Relaxed structures: NbP

The crystal structure of NbP was changed from I41md to NiAs type, WC type or wurtzite. The composition was held, and the atoms and the lattice relaxed within each structure's symmetry.

NbP (P63/mmc), started as wurtzite, relaxed in PBEsol (GPAW):
{"group": "P6_3/mmc", "cell": {"a": 4.207, "c": 4.924}, "sites": [["Nb", "2d", "1/3", "2/3", 0.75], ["P", "2c", "1/3", "2/3", 0.25]]}
